Computed properties of TiTaRuCu (F-43m)

The starting structure is that of TiTaRu2 (Fm-3m), with 1/2 of the Ru replaced by Cu in one ordered arrangement.

Method
PBE: plane-wave DFT (GPAW), gave the structure
PET-OMAD-S: machine-learned potential, relaxed for itself

Computing times, on virtual CPUs of a shared server
Method | k-points | One run
PBE (GPAW) | 11×11×11 | 88 s on 2 CPUs
PET-OMAD-S | n/a | under 1 s on 1 CPU
One run is the wall time to compute the 4-atom cell from scratch, at fixed geometry with those k-points, plus any analysis of its bands, orbitals and charges, which differs between methods.

A machine-learned potential finds that this structure, once disturbed, distorts and gains at least 15 meV per atom. The density of states is a broadened average over interpolated bands, and can be 20% or more from the value at the Fermi level itself. The Fermi velocity is from interpolated bands, which at times puts it 10 to 20% too low.

Structure
Cubic, F-43m (No. 216), with a = 6.246 Å
Ti 4b (0, 0, 1/2)
Cu 4c (1/4, 1/4, 1/4)
Ru 4d (1/4, 1/4, 3/4)
Ta 4a (0, 0, 0)

Stability
At 0 K, PET-OMAD-S finds almost no stiffness against one strain.

Properties
Property | Method and value
Formation energy (eV/atom) | PBE gives −0.182, PET-OMAD-S gives −0.173
Volume per atom (Å³) | PBE gives 15.23, PET-OMAD-S gives 14.70
Density of states at E_F (states/eV per atom) | PBE gives 0.81
Mean Fermi velocity (10⁵ m/s) | PBE gives 2.6

It has no band gap in PBE, and the states at the Fermi level are mainly Ru d, Ti d and Ta d.